Relaxed structures: LaAu

In LaAu, one La atom in 12 was replaced by K, Y or Zr. All runs used one cell of 24 atoms, in which the atoms and the lattice relaxed.

LaAu (Cmcm), relaxed in r2SCAN (VASP):
{"group": "Cmcm", "cell": {"a": 3.989, "b": 11.517, "c": 4.815}, "sites": [["Au", "4c", 0, 0.4126, 0.25], ["La", "4c", 0, 0.1348, 0.25]]}

K substituting for La in LaAu (Cmcm), 1 in 12, relaxed in r2SCAN (VASP):
{"group": "Imm2", "cell": {"a": 9.656, "b": 12.1, "c": 11.441}, "sites": [["Au", "2a", 0, 0, 0.2137], ["Au", "2b", 0, 0.5, 0.6965], ["Au", "4c", 0.2465, 0, 0.0351], ["Au", "4d", 0, 0.1661, 0.7166], ["Au", "4d", 0, 0.326, 0.2161], ["Au", "8e", 0.2424, 0.174, 0.5407], ["K", "2b", 0, 0.5, 0.9843], ["La", "2a", 0, 0, 0.4912], ["La", "4c", 0.2455, 0.5, 0.2543], ["La", "4d", 0, 0.1662, 0.9912], ["La", "4d", 0, 0.3337, 0.4891], ["La", "8e", 0.249, 0.3342, 0.7616]]}

K substituting for La in LaAu (Cmcm), 1 in 12, relaxed in PBEsol (VASP):
{"group": "Imm2", "cell": {"a": 9.528, "b": 11.933, "c": 11.288}, "sites": [["Au", "2a", 0, 0, 0.2119], ["Au", "2b", 0, 0.5, 0.6953], ["Au", "4c", 0.2467, 0, 0.0368], ["Au", "4d", 0, 0.1657, 0.7147], ["Au", "4d", 0, 0.325, 0.214], ["Au", "8e", 0.2431, 0.1744, 0.5428], ["K", "2b", 0, 0.5, 0.9833], ["La", "2a", 0, 0, 0.49], ["La", "4c", 0.245, 0.5, 0.2552], ["La", "4d", 0, 0.1657, 0.9899], ["La", "4d", 0, 0.3335, 0.4875], ["La", "8e", 0.2485, 0.3346, 0.763]]}

Y substituting for La in LaAu (Cmcm), 1 in 12, relaxed in r2SCAN (VASP):
{"group": "Imm2", "cell": {"a": 9.591, "b": 11.917, "c": 11.473}, "sites": [["Au", "2a", 0, 0, 0.2119], ["Au", "2b", 0, 0.5, 0.7198], ["Au", "4c", 0.2496, 0.5, 0.5384], ["Au", "4d", 0, 0.1657, 0.711], ["Au", "4d", 0, 0.3347, 0.2106], ["Au", "8e", 0.2457, 0.3381, 0.0367], ["La", "2a", 0, 0, 0.4894], ["La", "4c", 0.2476, 0.5, 0.2587], ["La", "4d", 0, 0.1685, 0.9895], ["La", "4d", 0, 0.3328, 0.4904], ["La", "8e", 0.2489, 0.3336, 0.7609], ["Y", "2b", 0, 0.5, 0.9913]]}

Y substituting for La in LaAu (Cmcm), 1 in 12, relaxed in PBEsol (VASP):
{"group": "Imm2", "cell": {"a": 9.484, "b": 11.745, "c": 11.31}, "sites": [["Au", "2a", 0, 0, 0.2101], ["Au", "2b", 0, 0.5, 0.7177], ["Au", "4c", 0.2494, 0.5, 0.5403], ["Au", "4d", 0, 0.1655, 0.709], ["Au", "4d", 0, 0.3347, 0.2089], ["Au", "8e", 0.2461, 0.3381, 0.0385], ["La", "2a", 0, 0, 0.4877], ["La", "4c", 0.248, 0.5, 0.2604], ["La", "4d", 0, 0.1682, 0.9884], ["La", "4d", 0, 0.3328, 0.489], ["La", "8e", 0.2487, 0.3335, 0.762], ["Y", "2b", 0, 0.5, 0.9906]]}

Zr substituting for La in LaAu (Cmcm), 1 in 12, relaxed in r2SCAN (VASP):
{"group": "Imm2", "cell": {"a": 9.547, "b": 11.828, "c": 11.472}, "sites": [["Au", "2a", 0, 0, 0.211], ["Au", "2b", 0, 0.5, 0.7342], ["Au", "4c", 0.2487, 0.5, 0.5399], ["Au", "4d", 0, 0.1646, 0.7087], ["Au", "4d", 0, 0.3392, 0.2082], ["Au", "8e", 0.2385, 0.3466, 0.0343], ["La", "2a", 0, 0, 0.4881], ["La", "4c", 0.2484, 0.5, 0.2605], ["La", "4d", 0, 0.1713, 0.9889], ["La", "4d", 0, 0.332, 0.4906], ["La", "8e", 0.2485, 0.3329, 0.7605], ["Zr", "2b", 0, 0.5, 0.9936]]}

Zr substituting for La in LaAu (Cmcm), 1 in 12, relaxed in PBEsol (VASP):
{"group": "Imm2", "cell": {"a": 9.455, "b": 11.65, "c": 11.297}, "sites": [["Au", "2a", 0, 0, 0.2089], ["Au", "2b", 0, 0.5, 0.7318], ["Au", "4c", 0.2482, 0.5, 0.5422], ["Au", "4d", 0, 0.1641, 0.7063], ["Au", "4d", 0, 0.3399, 0.2066], ["Au", "8e", 0.2398, 0.3469, 0.0362], ["La", "2a", 0, 0, 0.4857], ["La", "4c", 0.2493, 0.5, 0.2629], ["La", "4d", 0, 0.1713, 0.9878], ["La", "4d", 0, 0.332, 0.4891], ["La", "8e", 0.248, 0.3324, 0.7615], ["Zr", "2b", 0, 0.5, 0.993]]}
